Relaxed structures: Ba

In pure Ba, every Ba atom was replaced by Sr or Hf. Each began in the structure of Ba, and the atoms and the lattice relaxed within its symmetry.

Sr (Im-3m), relaxed in optB88-vdW (CP2K):
{"group": "Im-3m", "cell": {"a": 4.774}, "sites": [["Sr", "2a", 0, 0, 0]]}

Hf (Im-3m), unstable to distortion according to a learned potential, relaxed in optB88-vdW (CP2K):
{"group": "Im-3m", "cell": {"a": 3.536}, "sites": [["Hf", "2a", 0, 0, 0]]}
